Relaxed structures: CrRu2

Films of CrRu2 with (010) faces were cut to different thicknesses. Each has the bulk's composition, and bare surfaces. The in-plane lattice was held at the bulk's, and all atoms relaxed.

The (010) surface of CrRu2 (Pnma), 4.0 Å film, spin-polarized, relaxed in PBEsol (VASP):
12
Lattice="7.4649 0 0 0 5.1435 0 0 0 15.0033" pbc="T T F"
Ru 4.236 1.286 6.409
Ru 6.961 3.858 6.409
Cr 7.035 1.286 6.534
Cr 4.162 3.858 6.534
Ru 1.866 0 6.763
Ru 1.866 2.572 6.763
Ru 5.599 0 8.24
Ru 5.599 2.572 8.24
Cr 3.303 1.286 8.469
Cr 0.43 3.858 8.469
Ru 0.504 1.286 8.594
Ru 3.228 3.858 8.594

The (010) surface of CrRu2 (Pnma), 4.0 Å film, spin-polarized, relaxed in r2SCAN (VASP) (doubtful):
12
Lattice="7.5003 0 0 0 5.1662 0 0 0 15.0033" pbc="T T F"
Cr 7.027 1.292 6.327
Cr 4.223 3.875 6.327
Ru 4.149 1.292 6.411
Ru 7.101 3.875 6.411
Ru 1.875 0 6.807
Ru 1.875 2.583 6.807
Ru 5.625 0 8.196
Ru 5.625 2.583 8.196
Ru 0.399 1.292 8.593
Ru 3.351 3.875 8.593
Cr 3.277 1.292 8.676
Cr 0.473 3.875 8.676

The (010) surface of CrRu2 (Pnma), 6.0 Å film, spin-polarized, relaxed in PBEsol (VASP):
18
Lattice="7.4649 0 0 0 5.1435 0 0 0 17.0066" pbc="T T F"
Ru 4.287 1.251 6.493
Cr 6.809 1.251 6.506
Cr 4.389 3.823 6.506
Ru 6.91 3.822 6.493
Ru 1.869 2.539 6.625
Ru 1.864 5.111 6.625
Ru 0.561 1.254 8.503
Cr 3.091 1.253 8.503
Ru 5.597 2.538 8.503
Cr 0.641 3.824 8.503
Ru 3.171 3.826 8.503
Ru 5.6 5.11 8.503
Ru 1.869 2.539 10.382
Ru 1.864 5.111 10.382
Ru 4.287 1.251 10.513
Cr 6.809 1.251 10.5
Cr 4.389 3.823 10.5
Ru 6.91 3.822 10.513

The (010) surface of CrRu2 (Pnma), 6.0 Å film, spin-polarized, relaxed in r2SCAN (VASP) (doubtful):
18
Lattice="7.5003 0 0 0 5.1662 0 0 0 17.0066" pbc="T T F"
Ru 4.295 1.257 6.432
Cr 6.903 1.257 6.386
Cr 4.347 3.84 6.386
Ru 6.955 3.84 6.432
Ru 1.876 2.55 6.56
Ru 1.874 5.133 6.56
Ru 0.62 1.259 8.503
Cr 3.184 1.258 8.503
Ru 5.624 2.549 8.503
Cr 0.566 3.841 8.503
Ru 3.13 3.842 8.503
Ru 5.627 5.132 8.503
Ru 1.876 2.55 10.446
Ru 1.874 5.133 10.446
Ru 4.295 1.257 10.574
Cr 6.903 1.257 10.62
Cr 4.347 3.84 10.62
Ru 6.955 3.84 10.574

The (010) surface of CrRu2 (Pnma), 8.0 Å film, relaxed in PBEsol (VASP):
24
Lattice="7.4649 0 0 0 5.1435 0 0 0 19.0099" pbc="T T F"
Ru 4.289 1.238 6.476
Cr 6.814 1.296 6.538
Ru 6.908 3.81 6.476
Cr 4.383 3.868 6.538
Ru 1.755 0.128 6.632
Ru 1.978 2.699 6.632
Cr 3.004 1.385 8.427
Ru 5.414 2.536 8.411
Cr 0.729 3.957 8.427
Ru 5.783 5.107 8.411
Ru 0.529 1.491 8.544
Ru 3.203 4.063 8.544
Ru 4.261 1.08 10.466
Ru 6.936 3.652 10.466
Ru 1.682 0.036 10.599
Cr 6.736 1.187 10.583
Ru 2.051 2.608 10.599
Cr 4.461 3.759 10.583
Ru 5.487 2.444 12.378
Ru 5.71 5.016 12.378
Ru 0.556 1.333 12.534
Cr 3.082 1.276 12.472
Cr 0.65 3.848 12.472
Ru 3.176 3.905 12.534

The (010) surface of CrRu2 (Pnma), 8.0 Å film, relaxed in r2SCAN (VASP):
24
Lattice="7.5003 0 0 0 5.1662 0 0 0 19.0099" pbc="T T F"
Ru 4.287 1.109 6.507
Cr 6.788 1.219 6.512
Ru 6.963 3.692 6.507
Cr 4.462 3.803 6.512
Ru 1.654 0.147 6.603
Ru 2.096 2.73 6.603
Ru 5.383 2.488 8.431
Ru 5.868 5.071 8.431
Cr 2.963 1.41 8.455
Ru 0.508 1.564 8.519
Cr 0.787 3.993 8.455
Ru 3.242 4.147 8.519
Ru 4.259 1.019 10.491
Ru 6.992 3.602 10.491
Ru 1.632 0.095 10.579
Cr 6.713 1.173 10.555
Ru 2.118 2.678 10.579
Cr 4.538 3.756 10.555
Ru 5.404 2.437 12.407
Ru 5.846 5.02 12.407
Cr 3.038 1.364 12.498
Ru 0.537 1.474 12.503
Cr 0.712 3.947 12.498
Ru 3.213 4.057 12.503
